Relaxed structures: BaZn2

In BaZn2, every Zn atom was replaced by Ag, Cd or In. Each began in the structure of BaZn2, and the atoms and the lattice relaxed within its symmetry.

BaZn2 (Imma), relaxed in r2SCAN+rVV10:
{"group": "Imma", "cell": {"a": 5.003, "b": 8.062, "c": 7.451}, "sites": [["Ba", "4e", 0, 0.25, 0.9326], ["Zn", "8h", 0, 0.084, 0.345]]}

BaZn2 (Imma), relaxed in HISS:
{"group": "Imma", "cell": {"a": 5.093, "b": 8.207, "c": 7.697}, "sites": [["Ba", "4e", 0, 0.25, 0.9385], ["Zn", "8h", 0, 0.0818, 0.3432]]}

BaAg2 (Cmmm), relaxed in PBEsol:
{"group": "Cmmm", "cell": {"a": 4.805, "b": 8.322, "c": 4.235}, "sites": [["Ag", "4i", 0, 0.3331, 0], ["Ba", "2d", 0, 0, 0.5]]}

BaAg2 (Cmmm), relaxed in r2SCAN+rVV10:
{"group": "Cmmm", "cell": {"a": 4.845, "b": 8.367, "c": 4.275}, "sites": [["Ag", "4i", 0, 0.3331, 0], ["Ba", "2d", 0, 0, 0.5]]}

BaCd2 (Imma), relaxed in r2SCAN:
{"group": "Imma", "cell": {"a": 5.284, "b": 8.45, "c": 8.559}, "sites": [["Ba", "4e", 0, 0.25, 0.9488], ["Cd", "8h", 0, 0.0663, 0.3365]]}

BaCd2 (Imma), relaxed in PBEsol:
{"group": "Imma", "cell": {"a": 5.183, "b": 8.228, "c": 8.495}, "sites": [["Ba", "4e", 0, 0.25, 0.9497], ["Cd", "8h", 0, 0.0644, 0.3361]]}

BaCd2 (Imma), relaxed in r2SCAN+rVV10:
{"group": "Imma", "cell": {"a": 5.252, "b": 8.384, "c": 8.435}, "sites": [["Ba", "4e", 0, 0.25, 0.9457], ["Cd", "8h", 0, 0.0679, 0.3371]]}

BaCd2 (Imma), relaxed in HISS:
{"group": "Imma", "cell": {"a": 5.334, "b": 8.532, "c": 8.594}, "sites": [["Ba", "4e", 0, 0.25, 0.9474], ["Cd", "8h", 0, 0.0675, 0.3368]]}

BaCd2 (Imma), relaxed in HSE06:
{"group": "Imma", "cell": {"a": 5.336, "b": 8.515, "c": 8.647}, "sites": [["Ba", "4e", 0, 0.25, 0.9485], ["Cd", "8h", 0, 0.0664, 0.3367]]}

BaIn2 (Imma), relaxed in r2SCAN:
{"group": "Imma", "cell": {"a": 5.277, "b": 8.61, "c": 8.613}, "sites": [["Ba", "4e", 0, 0.25, 0.9525], ["In", "8h", 0, 0.0687, 0.3394]]}

BaIn2 (Imma), relaxed in r2SCAN+rVV10:
{"group": "Imma", "cell": {"a": 5.238, "b": 8.552, "c": 8.538}, "sites": [["Ba", "4e", 0, 0.25, 0.9507], ["In", "8h", 0, 0.0688, 0.3394]]}

BaIn2 (Imma), relaxed in HISS:
{"group": "Imma", "cell": {"a": 5.25, "b": 8.59, "c": 8.58}, "sites": [["Ba", "4e", 0, 0.25, 0.9536], ["In", "8h", 0, 0.0694, 0.3399]]}

BaIn2 (Imma), relaxed in HSE06:
{"group": "Imma", "cell": {"a": 5.27, "b": 8.608, "c": 8.618}, "sites": [["Ba", "4e", 0, 0.25, 0.9534], ["In", "8h", 0, 0.0688, 0.3396]]}

BaAg2 (Imma), held on the lattice of BaZn2, relaxed in r2SCAN:
{"group": "Imma", "cell": {"a": 5.053, "b": 8.106, "c": 7.545}, "sites": [["Ag", "8h", 0, 0.0704, 0.3357], ["Ba", "4e", 0, 0.25, 0.942]]}

BaAg2 (Imma), held on the lattice of BaZn2, relaxed in PBEsol:
{"group": "Imma", "cell": {"a": 4.916, "b": 7.968, "c": 7.464}, "sites": [["Ag", "8h", 0, 0.0714, 0.3361], ["Ba", "4e", 0, 0.25, 0.9391]]}

BaAg2 (Imma), held on the lattice of BaZn2, relaxed in r2SCAN+rVV10:
{"group": "Imma", "cell": {"a": 5.005, "b": 8.061, "c": 7.45}, "sites": [["Ag", "8h", 0, 0.0721, 0.3359], ["Ba", "4e", 0, 0.25, 0.9384]]}

BaAg2 (Imma), held on the lattice of BaZn2, relaxed in HISS:
{"group": "Imma", "cell": {"a": 5.091, "b": 8.209, "c": 7.699}, "sites": [["Ag", "8h", 0, 0.0693, 0.3357], ["Ba", "4e", 0, 0.25, 0.9448]]}

BaAg2 (Imma), held on the lattice of BaZn2, relaxed in HSE06:
{"group": "Imma", "cell": {"a": 5.09, "b": 8.208, "c": 7.756}, "sites": [["Ag", "8h", 0, 0.0677, 0.3355], ["Ba", "4e", 0, 0.25, 0.9471]]}
